Relaxed structures: WMoS3Te

In WMoS3Te, every Mo atom was replaced by Ti, Nb or Ta. Each began in the structure of WMoS3Te, and the atoms and the lattice relaxed within its symmetry.

WNbS3Te (P3m1), relaxed in PBE+D3(BJ) (GPAW) (doubtful):
{"group": "P3m1", "cell": {"a": 3.252, "c": 12.654}, "sites": [["Nb", "1a", 0, 0, 0.2738], ["S", "1a", 0, 0, 0.6198], ["S", "1a", 0, 0, 0.8635], ["S", "1c", "2/3", "1/3", 0.3947], ["Te", "1c", "2/3", "1/3", 0.1066], ["W", "1c", "2/3", "1/3", 0.7416]]}
